Relaxed structures: CaV2O4

In CaV2O4, one V atom in 8 was replaced by Ti, Cr or Co. All runs used one cell of 28 atoms, in which the atoms and the lattice relaxed.

CaV2O4 (I41/amd), spin-polarized, relaxed in r2SCAN:
{"group": "I4_1/amd", "origin": 2, "cell": {"a": 5.993, "c": 9.316}, "sites": [["Ca", "4a", 0, 0.25, 0.875], ["O", "16h", 0, 0.0301, 0.2747], ["V", "8d", 0, 0, 0.5]]}

CaV2O4 (I41/amd), spin-polarized, relaxed in PBEsol:
{"group": "I4_1/amd", "origin": 2, "cell": {"a": 5.984, "c": 9.051}, "sites": [["Ca", "4a", 0, 0.25, 0.875], ["O", "16h", 0, 0.0292, 0.2745], ["V", "8d", 0, 0, 0.5]]}

CaV2O4 (I41/amd), spin-polarized, relaxed in HSE06:
{"group": "I4_1/amd", "origin": 2, "cell": {"a": 6.054, "c": 9.157}, "sites": [["Ca", "4a", 0, 0.25, 0.875], ["O", "16h", 0, 0.0334, 0.2717], ["V", "8d", 0, 0, 0.5]]}

Ti substituting for V in CaV2O4 (I41/amd), 1 in 8, spin-polarized, relaxed in r2SCAN:
{"group": "P2/m", "cell": {"a": 6.075, "b": 6.061, "c": 9.126, "beta": 90.77}, "sites": [["Ca", "2m", 0.2531, 0, 0.6239], ["Ca", "2n", 0.255, 0.5, 0.8747], ["O", "2m", 0.0207, 0, 0.221], ["O", "2m", 0.4603, 0, 0.2312], ["O", "2n", 0.0288, 0.5, 0.2699], ["O", "2n", 0.4641, 0.5, 0.2699], ["O", "4o", 0.2403, 0.2187, 0.0217], ["O", "4o", 0.2488, 0.2803, 0.4747], ["Ti", "1a", 0, 0, 0], ["V", "1d", 0.5, 0, 0], ["V", "1f", 0, 0.5, 0.5], ["V", "1h", 0.5, 0.5, 0.5], ["V", "4o", 0.2466, 0.2523, 0.2493]]}

Ti substituting for V in CaV2O4 (I41/amd), 1 in 8, spin-polarized, relaxed in PBEsol (doubtful):
{"group": "P2/m", "cell": {"a": 6.027, "b": 6.02, "c": 8.992, "beta": 90.52}, "sites": [["Ca", "2m", 0.2532, 0, 0.6259], ["Ca", "2n", 0.255, 0.5, 0.8754], ["O", "2m", 0.0251, 0, 0.2226], ["O", "2m", 0.4572, 0, 0.2299], ["O", "2n", 0.0239, 0.5, 0.2734], ["O", "2n", 0.4725, 0.5, 0.2747], ["O", "4o", 0.2451, 0.2197, 0.022], ["O", "4o", 0.2493, 0.2808, 0.4767], ["Ti", "1a", 0, 0, 0], ["V", "1d", 0.5, 0, 0], ["V", "1f", 0, 0.5, 0.5], ["V", "1h", 0.5, 0.5, 0.5], ["V", "4o", 0.248, 0.2581, 0.2505]]}

Cr substituting for V in CaV2O4 (I41/amd), 1 in 8, spin-polarized, relaxed in r2SCAN:
{"group": "P2/m", "cell": {"a": 6.031, "b": 6.016, "c": 9.199, "beta": 90.09}, "sites": [["Ca", "2m", 0.2487, 0, 0.6261], ["Ca", "2n", 0.2503, 0.5, 0.8755], ["Cr", "1a", 0, 0, 0], ["O", "2m", 0.0247, 0, 0.2192], ["O", "2m", 0.4652, 0, 0.2292], ["O", "2n", 0.0328, 0.5, 0.2713], ["O", "2n", 0.4702, 0.5, 0.2731], ["O", "4o", 0.2493, 0.2811, 0.4757], ["O", "4o", 0.2508, 0.2185, 0.0229], ["V", "1d", 0.5, 0, 0], ["V", "1f", 0, 0.5, 0.5], ["V", "1h", 0.5, 0.5, 0.5], ["V", "4o", 0.2494, 0.2505, 0.2483]]}

Cr substituting for V in CaV2O4 (I41/amd), 1 in 8, spin-polarized, relaxed in PBEsol:
{"group": "P2/m", "cell": {"a": 6.076, "b": 5.994, "c": 8.906, "beta": 90.25}, "sites": [["Ca", "2m", 0.2492, 0, 0.8743], ["Ca", "2n", 0.2479, 0.5, 0.6265], ["Cr", "1c", 0, 0, 0.5], ["O", "2m", 0.0276, 0, 0.2758], ["O", "2m", 0.4733, 0, 0.2734], ["O", "2n", 0.038, 0.5, 0.2293], ["O", "2n", 0.4634, 0.5, 0.2303], ["O", "4o", 0.2489, 0.2148, 0.4787], ["O", "4o", 0.2499, 0.2813, 0.022], ["V", "1b", 0, 0.5, 0], ["V", "1e", 0.5, 0.5, 0], ["V", "1g", 0.5, 0, 0.5], ["V", "4o", 0.2508, 0.2438, 0.2503]]}

Co substituting for V in CaV2O4 (I41/amd), 1 in 8, spin-polarized, relaxed in r2SCAN:
{"group": "P2/m", "cell": {"a": 6.199, "b": 6.226, "c": 8.691, "beta": 90.75}, "sites": [["Ca", "2m", 0.2536, 0, 0.6217], ["Ca", "2n", 0.254, 0.5, 0.8769], ["Co", "1d", 0.5, 0, 0], ["O", "2m", 0.0306, 0, 0.2376], ["O", "2m", 0.4417, 0, 0.2529], ["O", "2n", 0.0414, 0.5, 0.2615], ["O", "2n", 0.4637, 0.5, 0.2701], ["O", "4o", 0.2414, 0.2164, 0.025], ["O", "4o", 0.2437, 0.2894, 0.4811], ["V", "1a", 0, 0, 0], ["V", "1f", 0, 0.5, 0.5], ["V", "1h", 0.5, 0.5, 0.5], ["V", "4o", 0.2438, 0.2478, 0.2499]]}

Co substituting for V in CaV2O4 (I41/amd), 1 in 8, spin-polarized, relaxed in PBEsol (doubtful):
{"group": "P2/m", "cell": {"a": 6.019, "b": 5.942, "c": 9.056, "beta": 91.81}, "sites": [["Ca", "2m", 0.2461, 0, 0.8725], ["Ca", "2n", 0.2372, 0.5, 0.6198], ["Co", "1c", 0, 0, 0.5], ["O", "2m", 0.0608, 0, 0.2543], ["O", "2m", 0.4775, 0, 0.2732], ["O", "2n", 0.0301, 0.5, 0.2239], ["O", "2n", 0.483, 0.5, 0.226], ["O", "4o", 0.2533, 0.2813, 0.0238], ["O", "4o", 0.2618, 0.2259, 0.4668], ["V", "1b", 0, 0.5, 0], ["V", "1e", 0.5, 0.5, 0], ["V", "1g", 0.5, 0, 0.5], ["V", "4o", 0.2589, 0.2564, 0.2488]]}
